Tetragonal CdMgTiSe4 from first principles

This crystal was derived from CdZnSnSe4 (I-4) by replacing Sn by Ti, then replacing Zn by Mg.

How was it computed?
Structure relaxed by r2SCAN in the program VASP. Also run on that structure: the hybrid HSE06 (VASP). Relaxed separately: PBEsol (VASP) and the machine-learned potential MACE-MPA-0.

Computing times, on virtual CPUs of a shared Intel Xeon server
Method | k-points | One run
r2SCAN (VASP) | 10×10×10 | not given
r2SCAN (GPAW) | 10×10×10 | 12 min on 8 CPUs
PBEsol (VASP) | 10×10×10 | not given
HSE06 (VASP) | 5×5×5 | not given
MACE-MPA-0 | n/a | under 1 s on 1 CPU
PBEsol+DMFT (w2dynamics) | 6×6×6 | not given
One run is the wall time to compute the 7-atom cell from scratch, at fixed geometry with those k-points, plus any analysis of its bands, orbitals and charges, which differs between methods. DMFT's k-points and times are for primitive cells, which can have fewer atoms, and one run covers its bands and all the iterations of its loop.

Where are the atoms?
The crystal is tetragonal, I-4 (No. 82), with a = 5.806 Å, c = 11.541 Å. Its sites are Mg 2d (1/2, 0, 1/4); Se 8g (0.218, 0.242, 0.3719); Cd 2a (0, 0, 0); Ti 2b (0, 0, 1/2). Mg has 4 Se at 2.58 Å; Ti has 4 Se at 2.40 Å; Cd has 4 Se at 2.67 Å.

What is known of its stability?
At 0 K, MACE-MPA-0 finds no imaginary vibration in a supercell of 56 atoms.

What does the calculation predict?
Property | Method and value
Band gap (eV) | r2SCAN gives 1.42, HSE06 gives 2.05, PBEsol gives 1.05
Formation energy (eV/atom) | r2SCAN gives −1.066, PBEsol gives −0.832, MACE-MPA-0 gives −0.895
Volume per atom (Å³) | r2SCAN gives 27.79, PBEsol gives 26.51, MACE-MPA-0 gives 28.98
Bulk modulus (GPa) | MACE-MPA-0 gives 20
Harmonic-mean electron mass (m_e) | PBEsol gives 0.590
Harmonic-mean hole mass (m_e) | PBEsol gives 0.96

In r2SCAN the gap is indirect; the valence edge is mainly Se p; the conduction edge is mainly Ti d. Dynamical mean-field theory (PBEsol+DMFT in w2dynamics; U = 3.7 eV and J = 0.57 eV on Ti d; a static U of 3 eV on Se p) describes the paramagnet at 600 K. Such results depend on U and J, and a gap is typically 0.6 eV off. The paramagnet is an insulator, whose states are 5% Ti d just below the gap and 79% just above. It has a gap of about 1.4 eV and no large unscreened d moment.